Mn3Ti2NbP6 (P-31m)

Mn3Ti2NbP6 was derived from MnVP2 (P-3m1; itself made from CrAs by substitution) by replacing V by Ti, then replacing 33.3% of the Ti by Nb in an ordered pattern.

Our DFT code relaxed the cell in PBE, with our DFT code's soft PAW datasets, plane waves to 420 eV, Gaussian smearing of 0.1 eV. A copy was also relaxed with the machine-learned potential SevenNet-0.

Computing times, on virtual CPUs of a shared Intel Xeon (Granite Rapids) server
Method | k-points | One run
PBE (our DFT code) | 5×6×6 | 2.3 min on 1 CPU
revTPSS (VASP) | 5×6×6 | not given
SevenNet-0 | n/a | under 1 s on 1 CPU
One run is the wall time to compute the 12-atom cell from scratch, at fixed geometry with those k-points, plus any analysis of its bands, orbitals and charges, which differs between methods.

The density of states is a broadened average over interpolated bands, and can be 20% or more from the value at the Fermi level itself. The formation energy's elemental references include antiferromagnetic fcc Mn and orthorhombic P. Bulk Mn3Ti2NbP6 was computed with parallel spins. At its relaxed geometry under PBE, the lower of two antiparallel starts ends about 25 meV per magnetic atom higher, and no other order was tried.

The crystal is trigonal (P-31m). Its primitive cell in extended XYZ format, in Å:
12
Lattice="0 0 5.8493 0 5.8562 0 -5.0716 2.9281 0" pbc="T T T"
P 0 1.972 1.596
P -1.708 4.87 1.596
P -3.364 1.942 1.596
P -3.364 3.914 4.253
P 0 3.884 4.253
P -1.708 0.986 4.253
Nb 0 0 0
Ti -1.691 2.928 0
Ti -3.381 5.856 0
Mn 0 0 2.925
Mn -1.691 2.928 2.925
Mn -3.381 5.856 2.925

Property | PBE | SevenNet-0
Formation energy (eV/atom) | −0.807 | −0.808
Spin moment per atom (μB) | 0.61 | n/a
Volume per atom (Å³) | 14.48 | 14.71
Density of states within 0.4 eV of E_F (states/eV per atom) | 0.69 | n/a

It has no band gap in PBE, and the states at the Fermi level are mainly Mn d and Ti d.

At 0 K, SevenNet-0 finds it unstable, with imaginary vibration at the zone centre (down to 42i cm⁻¹). Its PBE energy of mixing from MnTiP2 and MnNbP2 in the P-3m1 structure is +5 meV/atom.